Y2GeAs (Cmcm)

The starting structure is a calculated one from the Alexandria database (agm005753783).

How was it computed?
We optimised the atoms and lattice with plane-wave r2SCAN in VASP, keeping the symmetry. For comparison we relaxed it with PBEsol (GPAW) and the machine-learned potential PET-OMAD-S.

Computing times, on virtual CPUs of a shared Intel Xeon server
Method | k-points | One run
r2SCAN (VASP) | 9×9×9 | not given
r2SCAN (GPAW) | 9×9×9 | 25 min on 8 CPUs
PBEsol (GPAW) | 9×9×9 | 4.8 min on 8 CPUs
mBEEF (VASP) | 9×9×9 | not given
HSE06 (VASP) | 5×5×5 | not given
PET-OMAD-S | n/a | under 1 s on 1 CPU
One run is the wall time to compute the 8-atom cell from scratch, at fixed geometry with those k-points, plus any analysis of its bands, orbitals and charges, which differs between methods.

The density of states is a broadened average over interpolated bands, and can be 20% or more from the value at the Fermi level itself.

Where are the atoms?
The crystal is orthorhombic (Cmcm). Its primitive cell in POSCAR format:
Y2GeAs
1.0
0 0 -4.0296
-4.2061 0 0
-2.1031 11.269 0
Ge As Y
2 2 4
Direct
0.75 0.5425 0.9151
0.25 0.4575 0.0849
0.75 0.8123 0.3754
0.25 0.1877 0.6246
0.75 0.9357 0.1285
0.25 0.0643 0.8715
0.75 0.6854 0.6293
0.25 0.3146 0.3707

What is known of its stability?
At 0 K, PET-OMAD-S finds no imaginary vibration in a supercell of 32 atoms.

What does the calculation predict?
Method | Formation energy (eV/atom) | Volume per atom (Å³) | Bulk modulus (GPa) | Density of states at E_F (states/eV per atom)
r2SCAN | −1.401 | 23.87 | n/a | 0.32
PBEsol | −1.273 | 23.02 | n/a | 0.33
PET-OMAD-S | −1.260 | 23.03 | 79 | n/a

It has no band gap in r2SCAN, and the states at the Fermi level are mainly Y d.